Relaxed structures: Ti2CoNi2Si10

One point defect at a time was put into Ti2CoNi2Si10: Si vacancy (next to 3 Ni, 6 Si and 1 Ti); Ti-on-Si antisite (next to 1 Ni, 3 Si and 3 Ti). The perfect cell has 45 atoms. Its lattice was held, and the atoms relaxed.

A neutral Si vacancy (next to 3 Ni, 6 Si and 1 Ti) in Ti2CoNi2Si10 (R-3m), 45-atom cell, relaxed in r2SCAN:
44
Lattice="5.5175 -3.1855 0 5.5175 3.1855 0 0 -2.1237 18.1736" pbc="T T T"
Co 0.013 -0.008 0.017
Co 3.665 -0.008 0.017
Co 7.357 0.015 0.017
Si 1.839 -1.062 0.836
Si 5.517 -1.062 0.817
Si 9.196 -1.062 0.817
Si 5.519 -3.187 2.274
Si 3.677 -0.002 2.274
Si 7.357 0.001 2.273
Ni 1.839 -1.063 3.188
Ni 5.518 -1.063 3.178
Ni 9.195 -1.063 3.178
Si 3.679 -2.125 4.159
Si 7.357 -2.124 4.16
Si 5.517 1.061 4.159
Si 5.518 -1.062 5.449
Si 9.195 -1.062 5.449
Si 1.839 -1.063 5.453
Ti 3.684 -2.123 6.923
Ti 7.357 -2.127 6.923
Ti 5.512 1.063 6.923
Si 5.518 -3.186 8.527
Si 3.678 0 8.527
Si 7.357 0 8.514
Si 3.685 -2.12 9.645
Si 7.357 -2.131 9.646
Si 5.511 1.066 9.645
Ti 5.518 -3.185 11.249
Ti 3.678 0.001 11.249
Ti 7.357 0.001 11.175
Si 1.839 -1.217 12.779
Si 5.652 -0.983 12.778
Si 9.061 -0.983 12.778
Si 5.517 -3.185 13.936
Si 3.678 0.001 13.936
Ni 5.457 -1.096 15.025
Ni 9.256 -1.096 15.025
Ni 1.839 -0.991 15.025
Si 3.625 -2.154 15.897
Si 7.357 -2.061 15.897
Si 5.571 1.031 15.897
Si 5.501 -1.072 17.344
Si 9.212 -1.072 17.344
Si 1.839 -1.043 17.343

A neutral Si vacancy (next to 3 Ni, 6 Si and 1 Ti) in Ti2CoNi2Si10 (R-3m), 45-atom cell, relaxed in PBEsol:
44
Lattice="5.4965 -3.1734 0 5.4965 3.1734 0 0 -2.1156 18.1655" pbc="T T T"
Co 0.016 -0.009 0.013
Co 3.648 -0.009 0.013
Co 7.329 0.018 0.013
Si 1.832 -1.057 0.845
Si 5.496 -1.058 0.821
Si 9.161 -1.058 0.821
Si 5.498 -3.175 2.276
Si 3.663 -0.002 2.276
Si 7.329 0.002 2.275
Ni 1.832 -1.058 3.202
Ni 5.497 -1.058 3.19
Ni 9.16 -1.058 3.19
Si 3.665 -2.116 4.183
Si 7.329 -2.116 4.184
Si 5.496 1.057 4.183
Si 1.832 -1.06 5.476
Si 5.498 -1.057 5.471
Si 9.159 -1.057 5.471
Ti 3.671 -2.115 6.934
Ti 7.329 -2.119 6.934
Ti 5.49 1.059 6.934
Si 5.497 -3.174 8.514
Si 3.664 -0.001 8.514
Si 7.329 0 8.5
Si 3.675 -2.109 9.651
Si 7.329 -2.128 9.651
Si 5.485 1.064 9.651
Ti 7.329 0 11.138
Ti 5.497 -3.173 11.236
Ti 3.664 0 11.236
Si 1.832 -1.252 12.764
Si 5.664 -0.961 12.762
Si 8.993 -0.961 12.762
Si 5.497 -3.173 13.907
Si 3.664 0 13.907
Ni 5.433 -1.094 15.004
Ni 9.224 -1.094 15.004
Ni 1.832 -0.984 15.005
Si 3.605 -2.149 15.872
Si 7.329 -2.046 15.872
Si 5.556 1.024 15.872
Si 5.475 -1.07 17.323
Si 9.182 -1.07 17.323
Si 1.832 -1.033 17.323

A neutral Ti-on-Si antisite (next to 1 Ni, 3 Si and 3 Ti) in Ti2CoNi2Si10 (R-3m), 45-atom cell, spin-polarized, relaxed in r2SCAN:
45
Lattice="5.5175 -3.1855 0 5.5175 3.1855 0 0 -2.1237 18.1736" pbc="T T T"
Co 3.687 0.005 0.005
Co 7.348 0.005 0.005
Co 5.517 3.175 0.005
Si 1.844 -1.059 0.82
Si 5.517 -1.068 0.819
Si 9.191 -1.059 0.82
Si 5.517 -3.188 2.278
Si 3.68 0.001 2.279
Si 7.354 0.001 2.279
Ni 1.842 -1.06 3.183
Ni 5.517 -1.066 3.181
Ni 9.193 -1.06 3.183
Si 3.678 -2.124 4.164
Si 7.357 -2.124 4.164
Si 5.517 1.062 4.16
Si 1.839 -1.062 5.462
Si 5.517 -1.062 5.454
Si 9.196 -1.062 5.462
Ti 3.694 -2.114 6.944
Ti 7.341 -2.114 6.944
Ti 5.517 1.043 6.944
Si 5.517 -3.267 8.553
Si 3.608 0.041 8.553
Si 7.427 0.041 8.553
Si 3.811 -2.047 9.7
Si 7.224 -2.047 9.7
Si 5.517 0.908 9.702
Ti 5.517 -3.513 11.225
Ti 3.393 0.163 11.225
Ti 7.642 0.163 11.225
Ti 5.517 -1.058 12.219
Si 1.838 -1.064 12.812
Si 9.197 -1.064 12.812
Si 5.517 -3.181 14.015
Si 3.681 -0.002 14.017
Si 7.354 -0.002 14.017
Ni 5.517 -1.062 14.897
Ni 1.839 -1.062 15.055
Ni 9.196 -1.062 15.055
Si 3.691 -2.116 15.893
Si 7.344 -2.116 15.893
Si 5.517 1.047 15.893
Si 5.517 -1.062 17.331
Si 1.839 -1.062 17.373
Si 9.196 -1.062 17.373

A neutral Ti-on-Si antisite (next to 1 Ni, 3 Si and 3 Ti) in Ti2CoNi2Si10 (R-3m), 45-atom cell, spin-polarized, relaxed in PBEsol:
45
Lattice="5.4965 -3.1734 0 5.4965 3.1734 0 0 -2.1156 18.1655" pbc="T T T"
Co 3.672 0.006 0.004
Co 7.32 0.006 0.004
Co 5.496 3.162 0.004
Si 1.838 -1.054 0.83
Si 5.496 -1.064 0.827
Si 9.155 -1.054 0.83
Si 5.496 -3.177 2.285
Si 3.667 0.001 2.285
Si 7.326 0.001 2.285
Ni 1.836 -1.056 3.203
Ni 5.496 -1.062 3.197
Ni 9.157 -1.056 3.203
Si 3.663 -2.116 4.195
Si 7.33 -2.116 4.195
Si 5.496 1.058 4.191
Si 1.832 -1.058 5.495
Si 5.496 -1.058 5.48
Si 9.161 -1.058 5.495
Ti 3.687 -2.102 6.966
Ti 7.306 -2.102 6.966
Ti 5.496 1.03 6.965
Si 5.496 -3.272 8.552
Si 3.58 0.049 8.551
Si 7.413 0.049 8.551
Si 3.829 -2.021 9.727
Si 7.164 -2.021 9.727
Si 5.496 0.867 9.728
Ti 5.496 -3.508 11.202
Ti 3.373 0.167 11.202
Ti 7.62 0.167 11.202
Ti 5.496 -1.055 12.162
Si 1.832 -1.058 12.777
Si 9.161 -1.058 12.777
Si 5.496 -3.151 13.959
Si 3.683 -0.011 13.96
Si 7.31 -0.011 13.96
Ni 5.496 -1.058 14.869
Ni 1.832 -1.057 15.025
Ni 9.161 -1.057 15.025
Si 3.676 -2.108 15.871
Si 7.317 -2.108 15.871
Si 5.496 1.044 15.871
Si 1.832 -1.057 17.347
Si 5.496 -1.058 17.307
Si 9.161 -1.057 17.347
